Relaxed structures from a DFT study of interstitial Si in ZnO (P63mc)

They can include metastable forms and reference structures, such as a clean host or a free molecule. Learned potentials proposed many of the starting structures, and made any amorphous part.

A periodic cell (O36SiZn36, charge +3, net moment 1 μB), relaxed in HSE06:
73
Lattice="9.7064 0 0 4.8532 8.406 0 0 0 10.4233" pbc="T T T"
Zn 6.53 1.838 0.107
Si 9.129 0.335 1.443
O 5.706 7.918 1.604
O 3.179 1.876 1.93
O 4.823 4.717 1.932
O 8.078 4.642 1.956
O 11.291 4.688 1.968
O 9.725 7.498 1.956
O 6.406 1.908 2.057
O 9.435 1.718 2.257
O 12.938 7.782 2.258
Zn 4.769 0.948 2.591
Zn 3.221 3.747 2.555
Zn 9.691 3.723 2.586
Zn 6.42 3.801 2.594
Zn 11.326 6.554 2.584
Zn 1.689 1.034 2.726
Zn 4.806 6.428 2.728
Zn 8.373 6.373 2.659
Zn 7.612 1.193 3.3
O 3.256 3.728 4.512
O 8.119 6.525 4.533
O 1.641 0.931 4.632
O 4.886 0.934 4.556
O 6.49 3.716 4.559
O 9.708 3.709 4.558
O 4.872 6.524 4.635
O 11.351 6.554 4.556
O 8.08 0.937 5.097
Zn 11.35 4.659 5.116
Zn 3.288 1.897 5.197
Zn 4.858 4.617 5.199
Zn 8.087 4.655 5.202
Zn 6.527 7.445 5.175
Zn 9.725 7.489 5.2
Zn 9.817 1.929 5.305
Zn 12.949 7.344 5.31
Zn 6.257 1.999 5.421
O 3.343 1.877 7.146
O 4.903 4.573 7.148
O 11.381 4.638 7.087
O 6.542 7.433 7.123
O 8.078 4.669 7.16
O 9.706 7.486 7.159
Zn 8.103 0.924 7.294
O 6.47 1.871 7.336
O 9.778 1.874 7.391
O 12.976 7.404 7.397
Zn 1.802 0.866 7.666
Zn 9.732 3.87 7.718
Zn 5.009 6.411 7.669
Zn 11.22 6.448 7.722
Zn 3.261 3.722 7.805
Zn 8.134 6.514 7.808
Zn 4.867 0.899 7.897
Zn 6.511 3.742 7.9
Zn 9.882 1.933 9.611
Zn 12.98 7.288 9.608
O 1.768 0.906 9.656
O 9.734 3.794 9.724
O 4.96 6.427 9.658
O 11.292 6.492 9.727
O 3.261 3.727 9.777
O 8.128 6.52 9.796
O 4.968 0.92 9.855
O 6.546 3.649 9.857
Zn 6.515 7.454 10.208
O 8.481 0.708 10.402
Zn 3.313 1.866 10.376
Zn 4.901 4.61 10.379
Zn 11.367 4.649 10.415
Zn 8.12 4.66 10.404
Zn 9.736 7.459 10.404

A periodic cell (O36SiZn36, charge +3, net moment 1 μB), relaxed in HSE06:
73
Lattice="9.7064 0 0 4.8532 8.406 0 0 0 10.4233" pbc="T T T"
Zn 4.849 4.671 0.006
Zn 8.061 4.671 0.062
Zn 11.344 4.672 0.059
Zn 1.765 0.875 1.78
Zn 7.926 0.877 1.767
O 3.3 1.93 1.887
O 6.391 1.931 1.882
O 6.49 7.396 1.889
O 12.912 7.397 1.881
O 8.106 4.637 2.024
O 11.291 4.636 2.022
O 4.848 4.716 1.977
O 9.701 7.492 1.958
O 9.698 1.696 2.439
Zn 4.848 0.934 2.593
Zn 3.245 3.767 2.595
Zn 6.447 3.764 2.597
Zn 8.107 6.529 2.587
Zn 11.296 6.53 2.585
Zn 4.846 6.569 2.626
Zn 9.698 3.775 2.703
Si 9.698 0.727 3.794
O 4.853 0.954 4.567
O 3.207 3.714 4.563
O 6.492 3.713 4.565
O 4.852 6.526 4.64
O 8.071 6.58 4.561
O 11.338 6.58 4.559
O 1.326 0.976 4.726
O 8.37 0.978 4.728
O 9.704 3.774 4.678
Zn 3.237 1.883 5.171
Zn 6.477 1.879 5.17
Zn 4.851 4.608 5.169
Zn 8.051 4.726 5.191
Zn 11.357 4.729 5.19
Zn 9.705 7.477 5.173
Zn 6.493 7.367 5.308
Zn 12.918 7.368 5.308
Zn 9.72 2.278 5.813
O 3.188 1.843 7.142
O 6.504 1.846 7.144
O 4.845 4.625 7.131
O 9.7 7.452 7.133
O 8.087 4.656 7.162
O 11.308 4.654 7.161
O 6.474 7.455 7.246
O 12.925 7.455 7.243
O 9.702 1.875 7.643
Zn 4.847 0.913 7.702
Zn 3.225 3.735 7.774
Zn 6.463 3.736 7.775
Zn 4.846 6.464 7.771
Zn 8.12 6.515 7.812
Zn 11.28 6.514 7.81
Zn 1.713 0.856 7.915
Zn 7.983 0.858 7.904
Zn 9.695 3.956 7.966
O 4.849 0.906 9.677
O 3.228 3.782 9.747
O 6.47 3.784 9.748
O 4.853 6.501 9.726
O 8.133 6.495 9.769
O 11.274 6.495 9.767
Zn 9.703 1.887 9.9
O 9.702 3.77 9.902
O 1.654 0.91 9.998
O 8.047 0.91 9.991
Zn 3.369 1.959 10.308
Zn 6.333 1.959 10.301
Zn 6.483 7.301 10.32
Zn 12.926 7.302 10.312
Zn 9.705 7.479 10.408

A periodic cell (O36SiZn36, charge +4), relaxed in DD-RSH-CAM:
73
Lattice="9.7064 0 0 4.8532 8.406 0 0 0 10.4233" pbc="T T T"
Zn 6.34 2.116 0.298
Zn 13.063 7.283 0.302
O 3.256 1.906 1.875
O 4.854 4.702 1.917
O 8.102 4.721 1.922
O 11.339 4.715 1.875
O 6.492 7.508 1.921
O 9.696 7.499 1.925
O 9.759 1.931 2.009
Zn 8.114 0.983 2.088
O 6.436 1.935 2.284
O 12.953 7.459 2.288
Zn 1.666 0.953 2.526
Zn 3.24 3.77 2.538
Zn 9.718 3.817 2.527
Zn 4.736 0.904 2.59
Zn 6.485 3.925 2.612
Zn 4.999 6.503 2.611
Zn 11.208 6.498 2.588
Zn 8.083 6.569 2.583
O 1.635 0.942 4.52
O 3.247 3.775 4.526
O 9.691 3.797 4.521
O 4.804 0.933 4.576
Zn 6.386 1.948 4.61
O 6.474 3.82 4.585
O 4.899 6.549 4.584
O 11.269 6.545 4.574
O 8.085 6.57 4.553
Zn 12.939 7.411 4.591
Zn 9.837 1.977 4.949
Zn 3.213 1.928 5.149
Zn 11.336 4.671 5.148
O 8.036 0.934 5.165
Zn 4.837 4.696 5.235
Zn 8.096 4.73 5.196
Zn 6.496 7.5 5.196
Zn 9.672 7.484 5.192
Si 8.101 0.976 6.812
O 9.485 1.777 7.108
O 3.16 1.91 7.138
O 11.293 4.63 7.137
O 4.855 4.707 7.213
O 8.071 4.677 7.166
O 6.436 7.504 7.166
O 9.714 7.509 7.182
O 6.767 1.698 7.409
O 12.911 7.872 7.423
Zn 4.697 0.957 7.69
Zn 11.226 6.433 7.7
Zn 1.572 0.928 7.785
Zn 9.649 3.747 7.786
Zn 3.232 3.767 7.789
Zn 6.487 3.774 7.832
Zn 4.861 6.586 7.834
Zn 8.05 6.551 7.768
Zn 6.879 0.263 8.996
O 1.614 0.977 9.733
O 5.027 0.951 9.696
O 3.243 3.772 9.746
O 9.712 3.76 9.734
O 8.089 6.572 9.729
O 11.395 6.724 9.702
O 6.477 3.768 9.796
O 4.854 6.577 9.798
Zn 3.233 1.911 10.341
Zn 11.332 4.693 10.341
O 8 0.915 10.41
Zn 9.751 1.926 10.407
Zn 4.854 4.703 10.368
Zn 8.104 4.721 10.38
Zn 6.493 7.511 10.379
Zn 9.637 7.468 10.416

A periodic cell (O36SiZn36, charge +3, net moment 1 μB), relaxed in DD-RSH-CAM:
73
Lattice="9.7064 0 0 4.8532 8.406 0 0 0 10.4233" pbc="T T T"
Zn 4.85 4.665 0
Zn 8.065 4.673 0.061
Zn 11.34 4.673 0.06
Zn 1.748 0.87 1.761
Zn 7.947 0.869 1.756
O 3.293 1.915 1.885
O 6.402 1.915 1.884
O 6.486 7.39 1.875
O 12.916 7.389 1.872
O 8.104 4.637 2.027
O 11.294 4.637 2.026
O 4.847 4.691 1.975
O 9.7 7.485 1.959
O 9.7 1.692 2.462
Zn 4.848 0.93 2.586
Zn 3.241 3.751 2.591
Zn 6.452 3.751 2.592
Zn 4.847 6.545 2.607
Zn 8.1 6.532 2.585
Zn 11.3 6.533 2.583
Zn 9.699 3.787 2.709
Si 9.697 0.747 3.801
O 4.853 0.957 4.566
O 3.209 3.715 4.564
O 6.492 3.715 4.564
O 4.851 6.519 4.626
O 8.068 6.583 4.563
O 11.339 6.584 4.561
O 1.296 0.995 4.739
O 8.398 0.993 4.744
O 9.703 3.783 4.684
Zn 3.244 1.891 5.185
Zn 6.467 1.889 5.183
Zn 4.851 4.611 5.174
Zn 8.049 4.73 5.195
Zn 11.359 4.732 5.193
Zn 9.704 7.479 5.176
Zn 6.479 7.369 5.298
Zn 12.929 7.367 5.298
Zn 9.715 2.286 5.828
O 4.846 4.626 7.136
O 9.699 7.456 7.139
O 3.192 1.846 7.152
O 6.503 1.847 7.154
O 8.086 4.66 7.166
O 11.313 4.659 7.164
O 6.469 7.459 7.24
O 12.928 7.46 7.239
Zn 4.848 0.912 7.712
O 9.702 1.886 7.666
Zn 3.226 3.739 7.779
Zn 6.466 3.74 7.779
Zn 4.845 6.466 7.769
Zn 8.113 6.521 7.802
Zn 11.285 6.52 7.801
Zn 1.713 0.857 7.906
Zn 7.985 0.86 7.902
Zn 9.699 3.964 7.96
O 4.85 0.907 9.684
O 4.851 6.492 9.721
O 3.226 3.777 9.753
O 6.473 3.777 9.753
O 8.13 6.494 9.761
O 11.277 6.494 9.759
Zn 9.703 1.893 9.872
O 9.702 3.776 9.892
O 1.647 0.906 9.997
O 8.052 0.907 9.996
Zn 3.361 1.951 10.312
Zn 6.339 1.952 10.309
Zn 6.482 7.298 10.314
Zn 12.926 7.297 10.311
Zn 9.704 7.471 10.404

A periodic cell (O36SiZn36, charge +2), relaxed in DD-RSH-CAM:
73
Lattice="9.7064 0 0 4.8532 8.406 0 0 0 10.4233" pbc="T T T"
Zn 4.85 4.689 0.028
Zn 8.067 4.684 0.068
Zn 11.336 4.682 0.066
Zn 7.974 0.83 1.783
Zn 1.728 0.855 1.824
O 12.865 7.339 1.782
O 6.528 7.366 1.813
O 3.287 1.911 1.898
O 6.421 1.903 1.894
O 8.106 4.638 2.029
O 11.291 4.633 2.027
O 4.85 4.737 2
O 9.698 7.487 1.957
O 9.697 1.755 2.47
Zn 4.855 0.934 2.589
Zn 3.25 3.767 2.594
Zn 6.446 3.759 2.594
Zn 8.099 6.528 2.582
Zn 11.297 6.527 2.578
Zn 9.698 3.772 2.724
Zn 4.837 6.649 2.675
Si 9.675 0.684 3.77
O 4.854 0.964 4.57
O 3.197 3.688 4.565
O 6.506 3.687 4.565
O 8.058 6.6 4.563
O 11.352 6.605 4.56
O 1.289 1.028 4.744
O 9.706 3.847 4.702
O 4.853 6.394 4.728
O 8.408 1.053 4.791
Zn 3.202 1.859 5.174
Zn 6.508 1.86 5.182
Zn 4.853 4.53 5.205
Zn 8.033 4.742 5.196
Zn 11.378 4.747 5.19
Zn 9.704 7.484 5.164
Zn 6.439 7.388 5.263
Zn 12.973 7.388 5.267
Zn 9.729 2.295 5.787
O 9.696 7.461 7.128
O 3.191 1.841 7.159
O 6.499 1.842 7.168
O 4.846 4.582 7.173
O 8.075 4.664 7.173
O 11.322 4.66 7.166
O 6.468 7.466 7.222
O 12.93 7.463 7.227
Zn 4.846 0.915 7.717
O 9.705 1.909 7.652
Zn 4.849 6.449 7.722
Zn 3.218 3.725 7.804
Zn 6.472 3.726 7.808
Zn 8.105 6.53 7.784
Zn 11.286 6.527 7.776
Zn 1.695 0.863 7.895
Zn 8.006 0.868 7.882
Zn 9.698 3.964 7.949
O 4.849 0.913 9.694
O 4.856 6.487 9.677
O 8.136 6.494 9.739
O 11.259 6.489 9.729
O 3.227 3.777 9.779
O 6.471 3.775 9.781
Zn 9.705 1.903 9.89
O 9.7 3.787 9.884
O 1.647 0.915 9.978
O 8.058 0.911 9.978
Zn 3.348 1.943 10.332
Zn 6.354 1.941 10.326
Zn 6.48 7.307 10.286
Zn 12.923 7.293 10.258
Zn 9.702 7.471 10.402

A periodic cell (O36SiZn36, charge +3, net moment 1 μB), relaxed in DD-RSH-CAM:
73
Lattice="9.7064 0 0 4.8532 8.406 0 0 0 10.4233" pbc="T T T"
Zn 6.516 1.845 0.117
Si 9.132 0.334 1.45
O 5.696 7.924 1.592
O 3.177 1.87 1.938
O 4.826 4.723 1.94
O 8.088 4.637 1.959
O 11.298 4.685 1.97
O 9.735 7.492 1.959
O 6.402 1.911 2.065
O 9.429 1.704 2.265
O 12.947 7.795 2.267
Zn 4.772 0.944 2.59
Zn 3.228 3.743 2.557
Zn 9.695 3.72 2.591
Zn 6.425 3.802 2.593
Zn 11.331 6.553 2.588
Zn 1.679 1.03 2.722
Zn 4.804 6.44 2.724
Zn 8.387 6.366 2.666
Zn 7.623 1.188 3.291
O 3.256 3.727 4.516
O 8.122 6.522 4.538
O 1.639 0.927 4.631
O 4.887 0.933 4.557
O 6.491 3.715 4.561
O 9.71 3.705 4.562
O 4.873 6.527 4.634
O 11.356 6.554 4.559
O 8.072 0.943 5.101
Zn 11.351 4.657 5.119
Zn 3.286 1.893 5.193
Zn 4.86 4.619 5.195
Zn 8.088 4.652 5.205
Zn 6.531 7.442 5.183
Zn 9.727 7.488 5.203
Zn 9.816 1.924 5.303
Zn 12.951 7.348 5.308
Zn 6.257 1.997 5.417
O 3.343 1.875 7.142
O 4.904 4.575 7.144
O 11.379 4.64 7.09
O 6.542 7.434 7.128
O 8.08 4.667 7.164
O 9.709 7.485 7.163
Zn 8.098 0.928 7.263
O 6.466 1.874 7.33
O 9.774 1.872 7.394
O 12.976 7.41 7.4
Zn 1.801 0.87 7.664
Zn 9.734 3.866 7.719
Zn 5.006 6.412 7.666
Zn 11.225 6.45 7.722
Zn 3.264 3.721 7.801
Zn 8.136 6.514 7.805
Zn 4.869 0.902 7.897
Zn 6.509 3.741 7.9
O 1.763 0.91 9.644
Zn 9.873 1.925 9.598
O 4.953 6.429 9.647
Zn 12.981 7.3 9.596
O 9.733 3.788 9.72
O 11.296 6.494 9.722
O 3.26 3.727 9.778
O 8.123 6.522 9.796
O 4.96 0.92 9.859
O 6.541 3.655 9.861
Zn 6.502 7.46 10.191
O 8.494 0.701 10.421
Zn 3.304 1.866 10.379
Zn 4.895 4.618 10.382
Zn 8.121 4.66 10.404
Zn 11.362 4.651 10.411
Zn 9.735 7.456 10.404
